Computed properties of NaTl3Br4 (Cmmm)

The starting structure is a calculated one from the Alexandria database (agm003555957).

How was it computed?
We optimised the atoms and lattice with plane-wave r2SCAN in our DFT code, keeping the symmetry. For comparison we relaxed it with PBEsol (our DFT code), the machine-learned potential MACE-MPA-0 and WC (GPAW).

Computing times, on virtual CPUs of a shared Intel Xeon server
Method | k-points | One run
r2SCAN (our DFT code) | 3×3×5 | 36 s on 1 CPU
r2SCAN (GPAW) | 3×3×5 | not given
PBEsol (our DFT code) | 3×3×5 | 26 s on 1 CPU
WC (GPAW) | 3×3×5 | not given
r2SCAN+rVV10 (VASP) | 3×3×5 | not given
TASK (VASP) | 3×3×5 | not given
DSH (VASP) | 2×2×3 | not given
HSE06 (VASP) | 2×2×3 | not given
MACE-MPA-0 | n/a | under 1 s on 1 CPU
One run is the wall time to compute the 8-atom cell from scratch, at fixed geometry with those k-points, plus any analysis of its bands, orbitals and charges, which differs between methods. One run of DSH (VASP) leaves out the run for its permittivity. Semilocal runs correct the energies, forces and stresses of HSE06 (VASP) for a coarse k-mesh, and a single run's time leaves them out.

The formation energy's elemental references include the Br2 molecule.

What does the calculation predict?
Formation energy (eV/atom): r2SCAN gives −1.250, PBEsol gives −1.070, MACE-MPA-0 gives −1.167, WC gives −1.053
Bulk modulus (GPa): PBEsol gives 21, MACE-MPA-0 gives 19, WC gives 21
Shear modulus (GPa): PBEsol gives 8, MACE-MPA-0 gives 6, WC gives 8

What is known of its stability?
At 0 K, PBEsol finds no imaginary vibration at the zone centre.

Where are the atoms?
The crystal is orthorhombic (Cmmm). Its primitive cell in POSCAR format:
NaTl3Br4
1.0
4.659 -6.5252 0
4.659 6.5252 0
0 0 4.5761
Na Br Tl
1 4 3
Direct
0 0 0
0.2288 0.2288 0.5
0.7712 0.7712 0.5
0.7634 0.2366 0
0.2366 0.7634 0
0.5 0.5 0
0 0.5 0.5
0.5 0 0.5

Na has 6 Br at 3.09 to 3.13 Å; Tl has 6 Br at 3.27 to 3.44 Å.